Crystal record: SrRuS3 (Pm-3m)

SrRuS3 was built from SrRuO3 (Pm-3m) by replacing O by S.

PBE: plane-wave DFT (VASP), gave the structure
SevenNet-l3i5: machine-learned potential, relaxed for itself
MS2: meta-GGA DFT (VASP), relaxed for itself

Computing times, on virtual CPUs of a shared server
Method | k-points | One run
PBE (VASP) | 8×8×8 | 1.8 min on 1 CPU
MS2 (VASP) | 8×8×8 | 4 min on 2 CPUs
SevenNet-l3i5 | n/a | under 1 s on 1 CPU
One run is the wall time to compute the 5-atom cell from scratch, at fixed geometry with those k-points, plus any analysis of its bands, orbitals and charges, which differs between methods.

A machine-learned potential finds that this structure, once disturbed, distorts and gains at least 283 meV per atom. The density of states is a broadened average over interpolated bands, and can be 20% or more from the value at the Fermi level itself. The formation energy's elemental references include the S8 molecule. Bulk SrRuS3 was computed with parallel spins. At its relaxed geometry under PBE, the lower of two antiparallel starts ends about 75 meV per magnetic atom higher, and no other order was tried.

data_SrRuS3
_symmetry_space_group_name_H-M 'Pm-3m'
_symmetry_Int_Tables_number 221
_cell_length_a 4.751
_cell_length_b 4.751
_cell_length_c 4.751
_cell_angle_alpha 90
_cell_angle_beta 90
_cell_angle_gamma 90
loop_
_atom_site_label
_atom_site_fract_x
_atom_site_fract_y
_atom_site_fract_z
S1 0 0 0.5
Sr1 0.5 0.5 0.5
Ru1 0 0 0

At 0 K, SevenNet-l3i5 finds it unstable, with imaginary vibration at the zone centre (down to 191i cm⁻¹).

Formation energy (eV/atom): PBE gives −0.647, SevenNet-l3i5 gives −0.553
Spin moment per atom (μB): PBE gives 0.53, MS2 gives 0.49
Volume per atom (Å³): PBE gives 21.44, SevenNet-l3i5 gives 21.69, MS2 gives 21.16
Density of states at E_F (states/eV per atom): PBE gives 0.69, MS2 gives 0.58

It has no band gap in PBE, and the states at the Fermi level are mainly Ru d and S p. Local-orbital LDA in the program SIESTA disagrees on the density of states at E_F, giving 1.11 states/eV per atom.